Relaxed structures: Ga5AlSb4As2

In Ga5AlSb4As2, a fraction x of the Al atoms was replaced by In. Every composition used one cell of 24 atoms with 2 of these sites, and the atoms and the lattice relaxed.

Ga5AlSb4As2 (P1), relaxed in r2SCAN (VASP):
24
Lattice="0.0006 -8.4801 -0.0011 9.203 2.1194 -0.0065 -1.9433 -4.2388 8.2431" pbc="T T T"
Ga 9.056 -6.363 0.099
Ga 9.055 -2.123 0.1
Sb 1.39 -6.362 0.412
Sb 1.39 -2.122 0.413
Ga 5.852 -4.237 1.462
Ga 5.852 0.003 1.462
As 7.195 -6.358 1.737
As 7.195 -2.118 1.738
Ga 2.623 -6.361 2.751
Ga 2.623 -2.121 2.752
As 3.952 -8.481 3.063
As 3.951 -4.241 3.064
Al 8.236 -6.359 3.974
Al 8.236 -2.119 3.975
Sb 0.558 -6.358 4.396
Sb 0.558 -2.118 4.396
Ga 4.791 -8.482 5.389
Ga 4.791 -4.242 5.39
Sb 6.289 -6.362 5.806
Sb 6.289 -2.122 5.807
Ga 1.386 -10.599 6.888
Ga 1.385 -6.359 6.888
Sb 2.895 -8.479 7.242
Sb 2.895 -4.239 7.243

Ga5AlSb4As2 (P1), relaxed in PBEsol (VASP):
24
Lattice="0.0004 -8.4578 -0.0011 9.181 2.114 -0.0057 -1.938 -4.2277 8.2231" pbc="T T T"
Ga 9.033 -6.344 0.102
Ga 9.033 -2.115 0.102
Sb 1.386 -6.343 0.416
Sb 1.385 -2.115 0.417
Ga 5.836 -4.229 1.456
Ga 5.836 0 1.457
As 7.171 -6.344 1.727
As 7.171 -2.115 1.728
Ga 2.623 -6.343 2.745
Ga 2.622 -2.114 2.746
As 3.943 -8.457 3.056
As 3.943 -4.228 3.057
Al 8.217 -6.343 3.963
Al 8.217 -2.114 3.964
Sb 0.563 -6.343 4.384
Sb 0.563 -2.114 4.385
Ga 4.781 -8.457 5.377
Ga 4.781 -4.228 5.378
Sb 6.278 -6.343 5.798
Sb 6.277 -2.114 5.798
Ga 1.378 -10.572 6.872
Ga 1.378 -6.343 6.873
Sb 2.888 -8.457 7.224
Sb 2.887 -4.228 7.225

Ga10AlInSb8As4 (P1), relaxed in PBEsol (VASP):
24
Lattice="0.0005 -8.4924 -0.0011 9.236 2.1226 -0.0002 -1.9446 -4.245 8.2698" pbc="T T T"
Ga 9.085 -6.376 0.077
Ga 9.083 -2.118 0.132
Sb 1.376 -6.373 0.428
Sb 1.393 -2.12 0.421
Ga 5.874 -4.236 1.438
Ga 5.869 -0.01 1.461
As 7.179 -6.371 1.639
As 7.219 -2.121 1.752
Ga 2.662 -6.36 2.747
Ga 2.665 -2.132 2.75
As 3.973 -8.49 3.072
As 3.997 -4.247 3.059
In 8.276 -6.372 4.014
Al 8.266 -2.121 3.988
Sb 0.638 -6.286 4.427
Sb 0.645 -2.206 4.438
Ga 4.785 -8.508 5.414
Ga 4.79 -4.23 5.41
Sb 6.319 -2.121 5.817
Sb 6.228 -6.37 5.908
Ga 1.384 -10.629 6.95
Ga 1.394 -6.355 6.927
Sb 2.884 -8.493 7.261
Sb 2.909 -4.244 7.285

Ga5InSb4As2 (P1), relaxed in r2SCAN (VASP):
24
Lattice="0.0004 -8.5574 -0.0009 9.3159 2.139 0.0073 -1.9548 -4.2777 8.3344" pbc="T T T"
Ga 9.158 -6.422 0.107
Ga 9.158 -2.143 0.108
Sb 1.388 -6.42 0.427
Sb 1.388 -2.142 0.428
Ga 5.922 -4.278 1.449
Ga 5.922 0.001 1.45
As 7.247 -6.418 1.669
As 7.247 -2.139 1.669
Ga 2.706 -6.412 2.758
Ga 2.706 -2.134 2.759
As 4.037 -8.553 3.084
As 4.037 -4.274 3.084
In 8.349 -6.419 4.049
In 8.349 -2.14 4.049
Sb 0.724 -6.418 4.494
Sb 0.724 -2.139 4.495
Ga 4.809 -8.557 5.461
Ga 4.808 -4.279 5.462
Sb 6.282 -6.418 5.938
Sb 6.281 -2.139 5.938
Ga 1.415 -10.698 7.019
Ga 1.415 -6.42 7.019
Sb 2.913 -8.559 7.341
Sb 2.913 -4.28 7.342

Ga5InSb4As2 (P1), relaxed in PBEsol (VASP):
24
Lattice="0.0005 -8.5285 -0.0012 9.2891 2.1316 0.0065 -1.9498 -4.263 8.3123" pbc="T T T"
Ga 9.133 -6.398 0.105
Ga 9.133 -2.133 0.106
Sb 1.382 -6.397 0.431
Sb 1.382 -2.133 0.432
Ga 5.908 -4.265 1.443
Ga 5.907 0 1.444
As 7.226 -6.397 1.664
As 7.226 -2.132 1.664
Ga 2.702 -6.396 2.75
Ga 2.702 -2.132 2.75
As 4.025 -8.528 3.072
As 4.025 -4.264 3.073
In 8.323 -6.396 4.038
In 8.323 -2.132 4.038
Sb 0.724 -6.396 4.483
Sb 0.724 -2.132 4.483
Ga 4.791 -8.528 5.443
Ga 4.791 -4.264 5.444
Sb 6.265 -6.396 5.922
Sb 6.265 -2.131 5.923
Ga 1.405 -10.659 7.003
Ga 1.405 -6.395 7.003
Sb 2.906 -8.527 7.321
Sb 2.906 -4.263 7.321
